Relaxed structures: TaVH

In TaVH, every V atom was replaced by Cr, Mn or Ni. Each began in the structure of TaVH, and the atoms and the lattice relaxed within its symmetry.

TaNiH (Cm), held on the lattice of TaVH, relaxed in PBEsol (VASP):
{"group": "Cm", "cell": {"a": 4.6, "b": 3.214, "c": 4.478, "beta": 90.18}, "sites": [["H", "2a", 0.3913, 0.5, 0.1665], ["Ni", "2a", 0.2534, 0, 0.1668], ["Ta", "2a", 0.3552, 0.5, 0.6667]]}
